Relaxed structures: Fe2SSe

One point defect at a time was put into Fe2SSe: S vacancy; Fe vacancy; Se vacancy. The perfect cell has 32 atoms. Its lattice was held, and the atoms relaxed.

Fe2SSe (P4mm), relaxed in rVV10 (doubtful):
{"group": "P4mm", "cell": {"a": 3.661, "c": 5.251}, "sites": [["Fe", "2c", 0, 0.5, 0.9983], ["S", "1a", 0, 0, 0.7751], ["Se", "1b", 0.5, 0.5, 0.2726]]}

A neutral Fe vacancy in Fe2SSe (P4mm), 32-atom cell, spin-polarized, relaxed in rVV10 (doubtful):
{"group": "Fmm2", "cell": {"a": 14.642, "b": 14.642, "c": 10.503}, "sites": [["Fe", "4a", 0, 0, 0.4997], ["Fe", "8b", 0.25, 0.25, 0.4975], ["Fe", "8c", 0, 0.2498, 0.9951], ["Fe", "8d", 0.2495, 0, 0.0024], ["Fe", "16e", 0.124, 0.1246, 0.997], ["Fe", "16e", 0.1246, 0.1242, 0.4988], ["S", "8c", 0, 0.1238, 0.3835], ["S", "8c", 0, 0.1261, 0.8873], ["S", "16e", 0.2493, 0.1245, 0.3855], ["Se", "8d", 0.1227, 0, 0.1302], ["Se", "8d", 0.1244, 0, 0.6395], ["Se", "16e", 0.125, 0.2496, 0.6354]]}

A neutral Se vacancy in Fe2SSe (P4mm), 32-atom cell, spin-polarized, relaxed in rVV10 (doubtful):
{"group": "Fmm2", "cell": {"a": 14.642, "b": 14.642, "c": 10.503}, "sites": [["Fe", "8c", 0, 0.1184, 0.8674], ["Fe", "8c", 0, 0.1266, 0.3795], ["Fe", "8d", 0.1183, 0, 0.8675], ["Fe", "8d", 0.1266, 0, 0.3795], ["Fe", "16e", 0.1242, 0.249, 0.8731], ["Fe", "16e", 0.249, 0.1241, 0.8731], ["S", "16e", 0.1237, 0.1237, 0.2649], ["S", "16e", 0.1276, 0.1276, 0.7522], ["Se", "4a", 0, 0, 0.5145], ["Se", "8b", 0.25, 0.25, 0.0093], ["Se", "8c", 0, 0.2441, 0.0127], ["Se", "8d", 0.2441, 0, 0.0127]]}
